Tetragonal YScHf from first principles

This crystal was built from YScZr (I4mm) by replacing Zr by Hf.

How was it computed?
Our DFT code relaxed the cell in PBEsol, with our DFT code's soft PAW datasets, plane waves to 420 eV, Gaussian smearing of 0.1 eV. A copy was also relaxed with the machine-learned potential SevenNet-l3i5.

Computing times, on virtual CPUs of a shared AMD EPYC server
Method | k-points | One run
PBEsol (our DFT code) | 10×10×10 | 22 s on 1 CPU
r2SCAN (our DFT code) | 10×10×10 | 38 s on 1 CPU
MS-PBEl (VASP) | 10×10×10 | not given
HSE06 (our DFT code) | 8×8×8 | 61 s on 4 CPUs
RPA@r2SCAN (VASP) | n/a | not given
SevenNet-l3i5 | n/a | under 1 s on 1 CPU
One run is the wall time to compute the 3-atom cell from scratch, at fixed geometry with those k-points, plus any analysis of its bands, orbitals and charges, which differs between methods. The RPA's time for a cell covers about twenty starts of its program, on the primitive cell and several k-meshes, which count as one run.

The plasma energy is the unscreened one, from the bands' slopes on the Fermi surface, which was sampled on a fine grid of its own, and not on the k-mesh. It is not the plasmon's energy, which is shifted by transitions between bands. Among metals that have been measured, Drude fits to optical data mostly come within 10% of such values for simple and noble metals. They are up to about 40% lower for transition metals and their compounds, and lower still for strongly correlated ones. The mean over directions is a root mean square. Spin-orbit coupling can matter with Hf: in tests on metals with 5d elements, it lowered the plasma energy by 5% typically and 17% at most. The resistivity is only the part that phonons cause in a perfect, ordered crystal, by the Boltzmann equation with harmonic phonons and no thermal expansion. In tests, half of 74 compounds measured 1.1 to 2 times r2SCAN's value, or 1.2 to 2.1 times PBEsol's, in part from their defects. A quarter measured more, carbides often several times as much, and a few about a third less than was computed. Spin-orbit coupling is left out, and can matter with Hf: in tests with Ta, W, Re, Ir and Pt, leaving it out put the resistivity 4 to 36% low. With a mean free path under about 3 nm a real metal's resistivity begins to saturate. That is left out, and may be why PBEsol puts titanium's and vanadium's about 25% high. Vanadium's is 60% high in r2SCAN, which makes its coupling too strong. The mean over directions is the inverse of the mean conductivity, and is near a polycrystal's value.

Where are the atoms?
data_YScHf
_symmetry_space_group_name_H-M 'I4mm'
_symmetry_Int_Tables_number 107
_cell_length_a 3.239
_cell_length_b 3.239
_cell_length_c 14.211
_cell_angle_alpha 90
_cell_angle_beta 90
_cell_angle_gamma 90
loop_
_atom_site_label
_atom_site_fract_x
_atom_site_fract_y
_atom_site_fract_z
Sc1 0 0 0.6854
Y1 0 0 0.9996
Hf1 0 0 0.3327

What does the calculation predict?
Property | PBEsol | SevenNet-l3i5
Formation energy (eV/atom) | 0.096 | 0.112
Volume per atom (Å³) | 24.84 | 25.92
Resistivity from phonons at 300 K (mean over directions), in μΩ cm | 97 | n/a
Drude plasma energy (mean over directions), in eV | 3.28 | n/a

It has no band gap in PBEsol, and the states at the Fermi level are mainly Y d, Hf d and Sc d. It has none in HSE06 either.

What is known of its stability?
At 0 K, PBEsol finds no imaginary vibration in a supercell of 192 atoms. In PBEsol it is unstable against its elements. The RPA's numerical error is about 5 meV per atom in a crystal with a clear gap and 15 in one without, or at times three times that, so it doesn't resolve smaller differences. In RPA@r2SCAN (VASP), at the PBEsol geometry and so with some strain energy, this crystal's formation energy from the elements is 0.128 eV/atom.